Relaxed structures: Hf3SnSSe7

One point defect at a time was put into Hf3SnSSe7: Se vacancy (site 3 of 7); Se vacancy (site 5 of 7); Sn-on-Hf antisite (site 3 of 3). The perfect cell has 36 atoms. Its lattice was held, and the atoms relaxed.

Hf3SnSSe7 (P3m1), relaxed in r2SCAN+D3(BJ):
{"group": "P3m1", "cell": {"a": 3.755, "c": 24.735}, "sites": [["Hf", "1c", "2/3", "1/3", 0.5027], ["Hf", "1c", "2/3", "1/3", 0.7548], ["Hf", "1c", "2/3", "1/3", 0.9962], ["S", "1a", 0, 0, 0.8095], ["Se", "1a", 0, 0, 0.0591], ["Se", "1a", 0, 0, 0.3139], ["Se", "1a", 0, 0, 0.5655], ["Se", "1b", "1/3", "2/3", 0.1849], ["Se", "1b", "1/3", "2/3", 0.4397], ["Se", "1b", "1/3", "2/3", 0.691], ["Se", "1b", "1/3", "2/3", 0.9333], ["Sn", "1c", "2/3", "1/3", 0.2494]]}

Hf3SnSSe7 (P3m1), relaxed in rVV10:
{"group": "P3m1", "cell": {"a": 3.808, "c": 24.64}, "sites": [["Hf", "1c", "2/3", "1/3", 0.0041], ["Hf", "1c", "2/3", "1/3", 0.2449], ["Hf", "1c", "2/3", "1/3", 0.4971], ["S", "1a", 0, 0, 0.1897], ["Se", "1a", 0, 0, 0.433], ["Se", "1a", 0, 0, 0.6838], ["Se", "1a", 0, 0, 0.9398], ["Se", "1b", "1/3", "2/3", 0.0682], ["Se", "1b", "1/3", "2/3", 0.3102], ["Se", "1b", "1/3", "2/3", 0.5614], ["Se", "1b", "1/3", "2/3", 0.8174], ["Sn", "1c", "2/3", "1/3", 0.7506]]}

A neutral Se vacancy (site 3 of 7) in Hf3SnSSe7 (P3m1), 36-atom cell, spin-polarized, relaxed in r2SCAN+D3(BJ):
{"group": "P31m", "cell": {"a": 6.505, "c": 24.735}, "sites": [["Hf", "3c", 0, 0.6086, 0.2399], ["Hf", "3c", 0, 0.6665, 0.0043], ["Hf", "3c", 0, 0.6666, 0.4973], ["S", "3c", 0, 0.2916, 0.1922], ["Se", "1a", 0, 0, 0.0671], ["Se", "1a", 0, 0, 0.56], ["Se", "1a", 0, 0, 0.8154], ["Se", "2b", "1/3", "2/3", 0.0677], ["Se", "2b", "1/3", "2/3", 0.3104], ["Se", "2b", "1/3", "2/3", 0.56], ["Se", "2b", "1/3", "2/3", 0.8154], ["Se", "3c", 0, 0.3328, 0.4341], ["Se", "3c", 0, 0.3334, 0.6863], ["Se", "3c", 0, 0.3334, 0.9416], ["Sn", "3c", 0, 0.6667, 0.7509]]}

A neutral Se vacancy (site 3 of 7) in Hf3SnSSe7 (P3m1), 36-atom cell, spin-polarized, relaxed in rVV10:
{"group": "P31m", "cell": {"a": 6.596, "c": 24.64}, "sites": [["Hf", "3c", 0, 0.3335, 0.5031], ["Hf", "3c", 0, 0.3335, 0.9953], ["Hf", "3c", 0, 0.3914, 0.7599], ["S", "3c", 0, 0.7083, 0.8082], ["Se", "1a", 0, 0, 0.1824], ["Se", "1a", 0, 0, 0.4392], ["Se", "1a", 0, 0, 0.9311], ["Se", "2b", "1/3", "2/3", 0.1824], ["Se", "2b", "1/3", "2/3", 0.4392], ["Se", "2b", "1/3", "2/3", 0.6882], ["Se", "2b", "1/3", "2/3", 0.9304], ["Se", "3c", 0, 0.6666, 0.0592], ["Se", "3c", 0, 0.6667, 0.3161], ["Se", "3c", 0, 0.6674, 0.5679], ["Sn", "3c", 0, 0.3333, 0.2493]]}

A neutral Se vacancy (site 5 of 7) in Hf3SnSSe7 (P3m1), 36-atom cell, spin-polarized, relaxed in r2SCAN+D3(BJ):
{"group": "P31m", "cell": {"a": 6.505, "c": 24.735}, "sites": [["Hf", "3c", 0, 0.6124, 0.4935], ["Hf", "3c", 0, 0.6663, 0.2453], ["Hf", "3c", 0, "2/3", 0.0038], ["S", "3c", 0, 0.3333, 0.1909], ["Se", "1a", 0, 0, 0.0668], ["Se", "1a", 0, 0, 0.3091], ["Se", "1a", 0, 0, 0.8153], ["Se", "2b", "1/3", "2/3", 0.0668], ["Se", "2b", "1/3", "2/3", 0.3096], ["Se", "2b", "1/3", "2/3", 0.5628], ["Se", "2b", "1/3", "2/3", 0.8149], ["Se", "3c", 0, 0.2997, 0.4355], ["Se", "3c", 0, 0.3319, 0.6858], ["Se", "3c", 0, 0.3333, 0.941], ["Sn", "3c", 0, 0.6672, 0.7506]]}

A neutral Se vacancy (site 5 of 7) in Hf3SnSSe7 (P3m1), 36-atom cell, spin-polarized, relaxed in rVV10 (doubtful):
{"group": "P31m", "cell": {"a": 6.596, "c": 24.64}, "sites": [["Hf", "3c", 0, 0.3333, 0.9962], ["Hf", "3c", 0, 0.3338, 0.7548], ["Hf", "3c", 0, 0.3868, 0.5053], ["S", "3c", 0, 0.6666, 0.8097], ["Se", "1a", 0, 0, 0.1832], ["Se", "1a", 0, 0, 0.6895], ["Se", "1a", 0, 0, 0.9318], ["Se", "2b", "1/3", "2/3", 0.1836], ["Se", "2b", "1/3", "2/3", 0.4354], ["Se", "2b", "1/3", "2/3", 0.6889], ["Se", "2b", "1/3", "2/3", 0.9318], ["Se", "3c", 0, 0.6666, 0.0604], ["Se", "3c", 0, 0.6687, 0.3175], ["Se", "3c", 0, 0.6997, 0.5651], ["Sn", "3c", 0, 0.3329, 0.2501]]}

A neutral Sn-on-Hf antisite (site 3 of 3) in Hf3SnSSe7 (P3m1), 36-atom cell, relaxed in r2SCAN+D3(BJ):
{"group": "P31m", "cell": {"a": 6.505, "c": 24.735}, "sites": [["Hf", "1a", 0, 0, 0.0038], ["Hf", "1a", 0, 0, 0.2445], ["Hf", "2b", "1/3", "2/3", 0.0038], ["Hf", "2b", "1/3", "2/3", 0.2444], ["Hf", "2b", "1/3", "2/3", 0.4974], ["S", "3c", 0, 0.6669, 0.1897], ["Se", "3c", 0, 0.3331, 0.8159], ["Se", "3c", 0, 0.3333, 0.0667], ["Se", "3c", 0, 0.3337, 0.3082], ["Se", "3c", 0, 0.3376, 0.5612], ["Se", "3c", 0, 0.6621, 0.4335], ["Se", "3c", 0, 0.6662, 0.6869], ["Se", "3c", 0, 0.6667, 0.9409], ["Sn", "1a", 0, 0, 0.4972], ["Sn", "1a", 0, 0, 0.7513], ["Sn", "2b", "1/3", "2/3", 0.7514]]}

A neutral Sn-on-Hf antisite (site 3 of 3) in Hf3SnSSe7 (P3m1), 36-atom cell, relaxed in rVV10:
{"group": "P31m", "cell": {"a": 6.596, "c": 24.64}, "sites": [["Hf", "1a", 0, 0, 0.7556], ["Hf", "1a", 0, 0, 0.9961], ["Hf", "2b", "1/3", "2/3", 0.5025], ["Hf", "2b", "1/3", "2/3", 0.7559], ["Hf", "2b", "1/3", "2/3", 0.996], ["S", "3c", 0, 0.3331, 0.811], ["Se", "3c", 0, 0.3334, 0.0603], ["Se", "3c", 0, 0.3339, 0.3158], ["Se", "3c", 0, 0.3417, 0.5682], ["Se", "3c", 0, 0.6584, 0.4369], ["Se", "3c", 0, 0.6662, 0.6905], ["Se", "3c", 0, 0.6667, 0.9319], ["Se", "3c", 0, 0.6669, 0.1821], ["Sn", "1a", 0, 0, 0.249], ["Sn", "1a", 0, 0, 0.5027], ["Sn", "2b", "1/3", "2/3", 0.2489]]}
